Relaxed structures: LiIrGa2

One point defect at a time was put into LiIrGa2: Ga-on-Li antisite; Ga-on-Ir antisite. The perfect cell has 32 atoms. Its lattice was held, and the atoms relaxed.

A neutral Ga-on-Li antisite in LiIrGa2 (Fm-3m), 32-atom cell, relaxed in r2SCAN (VASP):
{"group": "Imm2", "cell": {"a": 8.527, "b": 12.059, "c": 8.527}, "sites": [["Ga", "2b", 0, 0.5, 0.4481], ["Ga", "4d", 0, 0.1223, 0.7402], ["Ga", "4d", 0, 0.1339, 0.2579], ["Ga", "4d", 0, 0.3646, 0.2228], ["Ga", "4d", 0, 0.3866, 0.7527], ["Ga", "8e", 0.2389, 0.1197, 0.0112], ["Ga", "8e", 0.2431, 0.131, 0.5054], ["Ir", "4c", 0.2324, 0, 0.2698], ["Ir", "4c", 0.245, 0.5, 0.2484], ["Ir", "4d", 0, 0.2458, 0.9843], ["Ir", "4d", 0, 0.2762, 0.4992], ["Li", "2a", 0, 0, 0.0054], ["Li", "2a", 0, 0, 0.494], ["Li", "2b", 0, 0.5, 0.9979], ["Li", "8e", 0.2394, 0.2501, 0.7597]]}

A neutral Ga-on-Li antisite in LiIrGa2 (Fm-3m), 32-atom cell, relaxed in PBEsol (GPAW):
{"group": "Imm2", "cell": {"a": 8.532, "b": 12.066, "c": 8.532}, "sites": [["Ga", "2b", 0, 0.5, 0.457], ["Ga", "4d", 0, 0.1228, 0.741], ["Ga", "4d", 0, 0.1331, 0.2567], ["Ga", "4d", 0, 0.3659, 0.2254], ["Ga", "4d", 0, 0.3857, 0.753], ["Ga", "8e", 0.2385, 0.121, 0.0098], ["Ga", "8e", 0.2434, 0.1298, 0.5048], ["Ir", "4c", 0.2337, 0, 0.2673], ["Ir", "4c", 0.2451, 0.5, 0.2503], ["Ir", "4d", 0, 0.2474, 0.9853], ["Ir", "4d", 0, 0.2742, 0.4994], ["Li", "2a", 0, 0, 0.0031], ["Li", "2a", 0, 0, 0.4939], ["Li", "2b", 0, 0.5, 0.9994], ["Li", "8e", 0.241, 0.2502, 0.758]]}

A neutral Ga-on-Ir antisite in LiIrGa2 (Fm-3m), 32-atom cell, relaxed in r2SCAN (VASP):
{"group": "Fm-3m", "cell": {"a": 12.059}, "sites": [["Ga", "4a", 0, 0, 0], ["Ga", "32f", 0.1249, 0.1249, 0.3751], ["Ga", "32f", 0.1287, 0.1287, 0.1287], ["Ir", "4b", 0, 0, 0.5], ["Ir", "24d", 0, 0.25, 0.25], ["Li", "8c", 0.25, 0.25, 0.25], ["Li", "24e", 0, 0, 0.2508]]}

A neutral Ga-on-Ir antisite in LiIrGa2 (Fm-3m), 32-atom cell, relaxed in PBEsol (GPAW):
{"group": "Fm-3m", "cell": {"a": 12.066}, "sites": [["Ga", "4a", 0, 0, 0], ["Ga", "32f", 0.1247, 0.1247, 0.3753], ["Ga", "32f", 0.1287, 0.1287, 0.1287], ["Ir", "4b", 0, 0, 0.5], ["Ir", "24d", 0, 0.25, 0.25], ["Li", "8c", 0.25, 0.25, 0.25], ["Li", "24e", 0, 0, 0.2504]]}
